Relaxed structures: Ca2MnO3

A uniaxial stress strained Ca2MnO3 along [010]. Positive strain is tensile. The atoms and the rest of the lattice relaxed, so that the only stress is the imposed one.

Ca2MnO3 (Immm), spin-polarized, relaxed in r2SCAN (VASP):
{"group": "Immm", "cell": {"a": 3.299, "b": 4.719, "c": 9.874}, "sites": [["Ca", "4i", 0, 0, 0.3348], ["Mn", "2a", 0, 0, 0], ["O", "2d", 0, 0.5, 0], ["O", "4j", 0, 0.5, 0.343]]}

Ca2MnO3 (Immm), spin-polarized, relaxed in PBEsol (Quantum ESPRESSO):
{"group": "Immm", "cell": {"a": 3.268, "b": 4.678, "c": 9.778}, "sites": [["Ca", "4i", 0, 0, 0.335], ["Mn", "2a", 0, 0, 0], ["O", "2d", 0, 0.5, 0], ["O", "4j", 0, 0.5, 0.343]]}

Ca2MnO3 (Immm), +1.2% uniaxial strain along [010], spin-polarized, relaxed in r2SCAN (VASP):
{"group": "Immm", "cell": {"a": 3.29, "b": 4.775, "c": 9.848}, "sites": [["Ca", "4i", 0, 0, 0.3347], ["Mn", "2a", 0, 0, 0], ["O", "2d", 0, 0.5, 0], ["O", "4j", 0, 0.5, 0.3432]]}

Ca2MnO3 (Immm), +1.2% uniaxial strain along [010], spin-polarized, relaxed in PBEsol (Quantum ESPRESSO):
{"group": "Immm", "cell": {"a": 3.26, "b": 4.734, "c": 9.751}, "sites": [["Ca", "4i", 0, 0, 0.3349], ["Mn", "2a", 0, 0, 0], ["O", "2d", 0, 0.5, 0], ["O", "4j", 0, 0.5, 0.3432]]}

Ca2MnO3 (Immm), +2.4% uniaxial strain along [010], spin-polarized, relaxed in r2SCAN (VASP):
{"group": "Immm", "cell": {"a": 3.282, "b": 4.832, "c": 9.823}, "sites": [["Ca", "4i", 0, 0, 0.3346], ["Mn", "2a", 0, 0, 0], ["O", "2d", 0, 0.5, 0], ["O", "4j", 0, 0.5, 0.3434]]}

Ca2MnO3 (Immm), +2.4% uniaxial strain along [010], spin-polarized, relaxed in PBEsol (Quantum ESPRESSO):
{"group": "Immm", "cell": {"a": 3.251, "b": 4.79, "c": 9.726}, "sites": [["Ca", "4i", 0, 0, 0.3347], ["Mn", "2a", 0, 0, 0], ["O", "2d", 0, 0.5, 0], ["O", "4j", 0, 0.5, 0.3435]]}

Ca2MnO3 (Immm), +3.6% uniaxial strain along [010], spin-polarized, relaxed in r2SCAN (VASP):
{"group": "Immm", "cell": {"a": 3.274, "b": 4.888, "c": 9.801}, "sites": [["Ca", "4i", 0, 0, 0.3344], ["Mn", "2a", 0, 0, 0], ["O", "2d", 0, 0.5, 0], ["O", "4j", 0, 0.5, 0.3436]]}

Ca2MnO3 (Immm), +3.6% uniaxial strain along [010], spin-polarized, relaxed in PBEsol (Quantum ESPRESSO):
{"group": "Immm", "cell": {"a": 3.243, "b": 4.846, "c": 9.703}, "sites": [["Ca", "4i", 0, 0, 0.3346], ["Mn", "2a", 0, 0, 0], ["O", "2d", 0, 0.5, 0], ["O", "4j", 0, 0.5, 0.3437]]}

Ca2MnO3 (Immm), +3.6% uniaxial strain along [010], other dimensions held, spin-polarized, relaxed in r2SCAN (VASP):
{"group": "Immm", "cell": {"a": 3.299, "b": 4.888, "c": 9.874}, "sites": [["Ca", "4i", 0, 0, 0.3347], ["Mn", "2a", 0, 0, 0], ["O", "2d", 0, 0.5, 0], ["O", "4j", 0, 0.5, 0.3435]]}

Ca2MnO3 (Immm), +3.6% uniaxial strain along [010], other dimensions held, spin-polarized, relaxed in PBEsol (Quantum ESPRESSO):
{"group": "Immm", "cell": {"a": 3.268, "b": 4.846, "c": 9.778}, "sites": [["Ca", "4i", 0, 0, 0.3349], ["Mn", "2a", 0, 0, 0], ["O", "2d", 0, 0.5, 0], ["O", "4j", 0, 0.5, 0.3436]]}
